Relaxed structures: Ge2Si

Films of Ge2Si were cut with (001) or (100) faces. Hydrogen caps every broken bond. Indices refer to the conventional cell of the ordered crystal (P21). On the tetragonal axes of the simpler crystal in which Si and Ge aren't told apart, (001) is of the type {100} and (100) is of the type {100}. The in-plane lattice was held at the bulk's, and all atoms relaxed.

Ge2Si (P21), relaxed in HSE06 (VASP):
{"group": "P2_1", "cell": {"a": 5.82, "b": 6.987, "c": 5.832, "beta": 90.29}, "sites": [["Ge", "2a", 0.128, 0.5022, 0.6742], ["Ge", "2a", 0.1672, 0.2579, 0.3643], ["Ge", "2a", 0.3709, 0.74, 0.1623], ["Ge", "2a", 0.412, 0.7545, 0.5858], ["Si", "2a", 0.0753, 0.5024, 0.0852], ["Si", "2a", 0.3299, 0.9929, 0.8742]]}

The (001) surface of Ge2Si (P21), 11.7 Å film, hydrogen-capped, relaxed in HSE06 (VASP):
32
Lattice="5.8182 0 0 0 6.9861 0 0 0 26.7424" pbc="T T F"
H 2.083 5.741 6.558
H 5.22 6.13 7.039
H 0.598 2.357 7.62
Ge 2.366 5.257 7.991
H 3.556 2.028 8.094
Ge 4.786 5.278 8.26
Ge 0.692 3.569 8.55
Ge 3.595 1.58 9.569
Si 1.862 6.852 9.717
Si 5.324 6.922 9.956
Si 0.42 3.452 10.929
Si 3.873 3.374 11.199
Ge 2.13 5.114 11.405
Ge 5.039 6.94 12.356
Ge 0.942 1.746 12.571
Ge 3.389 1.725 12.89
Ge 2.34 5.218 13.852
Ge 4.787 5.239 14.171
Ge 0.689 3.447 14.386
Ge 3.599 1.621 15.337
Si 1.855 6.867 15.544
Si 5.309 6.945 15.813
Si 0.405 3.429 16.787
Si 3.866 3.359 17.025
Ge 2.134 5.073 17.174
Ge 5.037 0.076 18.192
Ge 0.943 1.785 18.482
H 2.173 5.521 18.648
Ge 3.362 1.764 18.751
H 5.131 5.85 19.123
H 0.509 2.637 19.704
H 3.646 2.248 20.184

The (001) surface of Ge2Si (P21), 11.7 Å film, hydrogen-capped, relaxed in PBEsol (GPAW):
32
Lattice="5.829 0 0 0 6.8976 0 0 0 26.7424" pbc="T T F"
H 2.072 5.665 6.527
H 5.248 6.056 7.025
H 0.617 2.228 7.633
Ge 2.368 5.183 7.987
H 3.581 2.074 8.063
Ge 4.795 5.178 8.258
Ge 0.711 3.479 8.563
Ge 3.601 1.611 9.562
Si 1.85 6.811 9.692
Si 5.318 6.838 9.944
Si 0.435 3.407 10.944
Si 3.893 3.39 11.204
Ge 2.125 5.103 11.408
Ge 5.032 6.799 12.35
Ge 0.96 1.666 12.561
Ge 3.416 1.715 12.882
Ge 2.324 5.163 13.86
Ge 4.78 5.115 14.182
Ge 0.707 3.35 14.392
Ge 3.614 1.654 15.334
Si 1.846 6.839 15.538
Si 5.305 6.856 15.799
Si 0.421 3.389 16.798
Si 3.89 3.362 17.05
Ge 2.139 5.06 17.18
Ge 5.028 0.03 18.18
Ge 0.944 1.73 18.484
H 2.159 5.523 18.68
Ge 3.372 1.734 18.755
H 5.122 5.677 19.109
H 0.491 2.607 19.717
H 3.668 2.216 20.215

The (001) surface of Ge2Si (P21), 11.7 Å film, hydrogen-capped, relaxed in r2SCAN (VASP):
32
Lattice="5.8412 0 0 0 7.008 0 0 0 26.7424" pbc="T T F"
H 2.095 5.76 6.55
H 5.224 6.149 7.029
H 0.591 2.378 7.609
Ge 2.376 5.271 7.982
H 3.564 2.022 8.084
Ge 4.798 5.296 8.253
Ge 0.688 3.593 8.539
Ge 3.601 1.571 9.558
Si 1.866 6.861 9.708
Si 5.344 6.947 9.945
Si 0.415 3.463 10.921
Si 3.885 3.369 11.188
Ge 2.139 5.116 11.4
Ge 5.062 6.983 12.351
Ge 0.942 1.771 12.58
Ge 3.393 1.73 12.893
Ge 2.358 5.234 13.849
Ge 4.809 5.276 14.162
Ge 0.689 3.479 14.391
Ge 3.613 1.611 15.343
Si 1.867 6.873 15.554
Si 5.336 6.967 15.822
Si 0.408 3.443 16.798
Si 3.886 3.357 17.034
Ge 2.15 5.075 17.185
Ge 5.063 0.089 18.203
Ge 0.953 1.792 18.49
H 2.188 5.526 18.659
Ge 3.375 1.767 18.76
H 5.16 5.882 19.134
H 0.528 2.645 19.714
H 3.656 2.256 20.192

The (100) surface of Ge2Si (P21), 11.7 Å film, hydrogen-capped, relaxed in HSE06 (VASP):
32
Lattice="6.9861 0 0 0 5.8315 0 0 0 26.6847" pbc="T T F"
H 1.368 2.118 6.507
H 0.87 5.212 7.076
H 4.586 0.564 7.694
Ge 1.815 2.369 7.958
H 4.968 3.615 8.005
Ge 1.741 4.792 8.289
Si 3.392 0.683 8.574
Ge 5.379 3.621 9.49
Ge 0.087 1.823 9.627
Si 0.07 5.269 9.985
Si 3.527 0.458 10.904
Ge 3.56 3.878 11.165
Ge 1.813 2.089 11.399
Si 6.963 5.053 12.345
Ge 5.201 0.908 12.603
Ge 5.289 3.374 12.85
Ge 1.796 2.368 13.835
Ge 1.708 4.834 14.081
Si 3.47 0.689 14.339
Ge 5.306 3.653 15.285
Ge 0.067 1.864 15.52
Si 0.034 5.284 15.781
Si 3.564 0.473 16.7
Ge 3.58 3.919 17.058
Ge 1.886 2.121 17.194
Si 6.886 5.059 18.111
Ge 5.234 0.951 18.395
H 1.475 2.127 18.679
Ge 5.308 3.373 18.726
H 1.093 5.178 18.991
H 4.364 0.53 19.609
H 4.861 3.625 20.178

The (100) surface of Ge2Si (P21), 11.7 Å film, hydrogen-capped, relaxed in PBEsol (GPAW):
32
Lattice="6.8976 0 0 0 5.8377 0 0 0 26.6847" pbc="T T F"
H 1.364 2.109 6.472
H 0.854 5.239 7.062
H 4.624 0.579 7.708
Ge 1.809 2.372 7.95
H 4.836 3.638 7.973
Ge 1.751 4.801 8.287
Si 3.403 0.7 8.583
Ge 5.256 3.621 9.485
Ge 0.045 1.81 9.587
Si 0.068 5.255 9.976
Si 3.483 0.477 10.914
Ge 3.452 3.893 11.176
Ge 1.726 2.079 11.402
Si 0.027 5.055 12.338
Ge 5.184 0.926 12.595
Ge 5.211 3.4 12.841
Ge 1.763 2.348 13.844
Ge 1.735 4.822 14.09
Si 3.476 0.693 14.346
Ge 5.175 3.669 15.283
Ge 0.003 1.856 15.509
Si 0.034 5.271 15.771
Si 3.517 0.493 16.709
Ge 3.494 3.938 17.098
Ge 1.807 2.127 17.199
Si 6.852 5.049 18.101
Ge 5.2 0.948 18.398
H 1.387 2.11 18.712
Ge 5.258 3.376 18.734
H 1.175 5.169 18.977
H 4.302 0.509 19.623
H 4.812 3.64 20.213

The (100) surface of Ge2Si (P21), 11.7 Å film, hydrogen-capped, relaxed in r2SCAN (VASP):
32
Lattice="7.008 0 0 0 5.8528 0 0 0 26.6847" pbc="T T F"
H 1.362 2.132 6.5
H 0.866 5.218 7.064
H 4.587 0.559 7.68
Ge 1.823 2.382 7.948
H 4.999 3.621 7.995
Ge 1.739 4.807 8.279
Si 3.392 0.682 8.556
Ge 5.412 3.628 9.481
Ge 0.104 1.831 9.621
Si 0.068 5.291 9.976
Si 3.539 0.456 10.89
Ge 3.589 3.892 11.154
Ge 1.836 2.1 11.394
Si 6.968 5.076 12.342
Ge 5.199 0.911 12.606
Ge 5.305 3.382 12.853
Ge 1.801 2.381 13.831
Ge 1.695 4.852 14.079
Si 3.464 0.688 14.343
Ge 5.34 3.663 15.291
Ge 0.085 1.871 15.53
Si 0.035 5.307 15.795
Si 3.572 0.472 16.709
Ge 3.608 3.932 17.063
Ge 1.908 2.135 17.204
Si 6.896 5.081 18.128
Ge 5.243 0.956 18.405
H 1.495 2.142 18.689
Ge 5.327 3.381 18.736
H 1.083 5.204 19.005
H 4.37 0.545 19.621
H 4.866 3.631 20.184
